Mg6Ni8ZnCd (Cmmm)

This crystal was derived from Mg3Pt4Zn (I4/mmm) by replacing 50% of the Zn by Cd in an ordered pattern, then replacing Pt by Ni.

Method
VASP relaxed the cell in r2SCAN, with PBE PAW potentials (Mg, Ni, Zn, Cd), a 450 eV cutoff, Gaussian smearing of 0.1 eV. A copy was also relaxed with the machine-learned potential MACE-MPA-0.

Computing times, on virtual CPUs of a shared Intel Xeon server
Method | k-points | One run
r2SCAN (VASP) | 6×6×6 | 2.6 min on 12 CPUs
MACE-MPA-0 | n/a | under 1 s on 1 CPU
One run is the wall time to compute the 16-atom cell from scratch, at fixed geometry with those k-points, plus any analysis of its bands, orbitals and charges, which differs between methods.

The properties listed below are for a state with no moment on Ni. The density of states is a broadened average over interpolated bands, and can be 20% or more from the value at the Fermi level itself.

Structure
data_Mg6Ni8ZnCd
_symmetry_space_group_name_H-M 'Cmmm'
_symmetry_Int_Tables_number 65
_cell_length_a 5.79
_cell_length_b 12.91
_cell_length_c 5.769
_cell_angle_alpha 90
_cell_angle_beta 90
_cell_angle_gamma 90
loop_
_atom_site_label
_atom_site_fract_x
_atom_site_fract_y
_atom_site_fract_z
Mg1 0 0 0
Mg2 0 0.5 0.5
Mg3 0 0.243 0.5
Mg4 0 0.243 0
Cd1 0 0 0.5
Zn1 0 0.5 0
Ni1 0.2687 0.1236 0.2401

Properties
Property | Method and value
Formation energy (eV/atom) | r2SCAN gives −0.113, MACE-MPA-0 gives −0.139
Volume per atom (Å³) | r2SCAN gives 13.48, MACE-MPA-0 gives 14.03
Bulk modulus (GPa) | MACE-MPA-0 gives 92
Density of states within 0.4 eV of E_F (states/eV per atom) | r2SCAN gives 0.41

It has no band gap in r2SCAN, and the states at the Fermi level are mainly Ni d.

Stability
At 0 K, MACE-MPA-0 finds no imaginary vibration at the zone centre.